Crystal record: Ta2Ni2Sn (Cmmm)

This crystal was derived from Zr2Co2Sn (Cmmm) by replacing Co by Ni, then replacing Zr by Ta.

Our DFT code relaxed the cell in r2SCAN, with our DFT code's soft PAW datasets, plane waves to 500 eV, Gaussian smearing of 0.1 eV. A copy was also relaxed with the hybrid HSE06 (our DFT code) and PBEsol (our DFT code).

Computing times, on virtual CPUs of a shared AMD EPYC server
Method | k-points | One run
r2SCAN (our DFT code) | 10×10×12 | 73 s on 1 CPU
r2SCAN (VASP) | 10×10×12 | not given
PBEsol (our DFT code) | 10×10×12 | 45 s on 1 CPU
r2SCAN (our DFT code, second run) | 10×10×12 | 44 s on 1 CPU
r2SCAN-L (VASP) | 10×10×12 | not given
HISS (our DFT code) | 8×8×10 | 41 s on 6 CPUs
HSE06 (our DFT code) | 8×8×10 | 44 s on 6 CPUs
RPA@r2SCAN (VASP) | n/a | not given
One run is the wall time to compute the 5-atom cell from scratch, at fixed geometry with those k-points, plus any analysis of its bands, orbitals and charges, which differs between methods. The RPA's time for a cell covers about twenty starts of its program, on the primitive cell and several k-meshes, which count as one run.

A machine-learned potential finds that this structure, once disturbed, distorts and gains at least 34 meV per atom. The properties listed below are for a state with no moment on Ni. HSE06 tends to make a metal's bands too wide and its moments too large, so a GGA is often nearer to measurement. The density of states is a broadened average over interpolated bands, and can be 20% or more from the value at the Fermi level itself.

{"space_group": "Cmmm (No. 65)", "abc_angstrom": [4.132, 12.686, 2.941], "angles": [90, 90, 90], "sites": [["Ni", "4j", 0, 0.3008, 0.5], ["Ta", "4i", 0, 0.1329, 0], ["Sn", "2c", 0, 0.5, 0.5]]}

At 0 K, r2SCAN finds no imaginary vibration at the zone centre, though the machine-learned potential PET-OMat-S finds it unstable, with imaginary vibration in a supercell of 80 atoms (down to 35i cm⁻¹). The RPA's numerical error is about 5 meV per atom in a crystal with a clear gap and 15 in one without, or at times three times that, so it doesn't resolve smaller differences. Its formation energies count from magnetic elements whose own energies can be 0.1 to 0.2 eV per atom off. In RPA@r2SCAN (VASP), at the r2SCAN geometry, this crystal's formation energy from the elements is −0.162 eV/atom.

Property | Method and value
Formation energy (eV/atom) | r2SCAN gives −0.129, HSE06 gives −0.129, PBEsol gives −0.192
Volume per atom (Å³) | r2SCAN gives 15.42, HSE06 gives 15.38, PBEsol gives 15.19
Bulk modulus (GPa) | PBEsol gives 187
Density of states at E_F (states/eV per atom) | r2SCAN gives 0.64, HSE06 gives 0.48, PBEsol gives 0.63
Shear modulus (GPa) | PBEsol gives 76
Debye temperature from elasticity (K) | PBEsol gives 324

It has no band gap in r2SCAN, and the states at the Fermi level are mainly Ta d and Ni d. It has none in HISS or HSE06 either.